Computed properties of Ti4VN5 (Immm)

The starting structure is that of TiN (Fm-3m), with 1/5 of the Ti replaced by V in one ordered arrangement.

r2SCAN: meta-GGA DFT (VASP), gave the structure
PBEsol: plane-wave DFT (Quantum ESPRESSO), relaxed for itself
PET-MAD-S 1.6: machine-learned potential, relaxed for itself

Computing times, on virtual CPUs of a shared AMD EPYC server
Method | k-points | One run
r2SCAN (VASP) | 11×11×11 | not given
r2SCAN (GPAW) | 11×11×11 | 49 min on 8 CPUs
PBEsol (Quantum ESPRESSO) | 11×11×11 | not given
PET-MAD-S 1.6 | n/a | under 1 s on 1 CPU
One run is the wall time to compute the 10-atom cell from scratch, at fixed geometry with those k-points, plus any analysis of its bands, orbitals and charges, which differs between methods.

The density of states is a broadened average over interpolated bands, and can be 20% or more from the value at the Fermi level itself.

The crystal is orthorhombic (Immm). Its primitive cell in POSCAR format:
Ti4VN5
1.0
-2.98 0 0
0 4.2162 0
1.49 -2.1081 -7.4433
N Ti V
5 4 1
Direct
0.1997 0.6997 0.3993
0.8003 0.3003 0.6007
0.4008 0.9008 0.8017
0 0.5 0
0.5992 0.0992 0.1983
0.1993 0.1993 0.3987
0.8007 0.8007 0.6013
0.4023 0.4023 0.8046
0.5977 0.5977 0.1954
0 0 0

At 0 K, PET-MAD-S 1.6 finds it unstable, with imaginary vibration at the zone centre (down to 96i cm⁻¹).

Method | Formation energy (eV/atom) | Volume per atom (Å³) | Bulk modulus (GPa) | Density of states at E_F (states/eV per atom)
r2SCAN | −1.818 | 9.35 | n/a | 0.51
PBEsol | −1.807 | 9.12 | n/a | 0.50
PET-MAD-S 1.6 | −1.837 | 9.35 | 265 | n/a

It has no band gap in r2SCAN, and the states at the Fermi level are mainly Ti d and V d.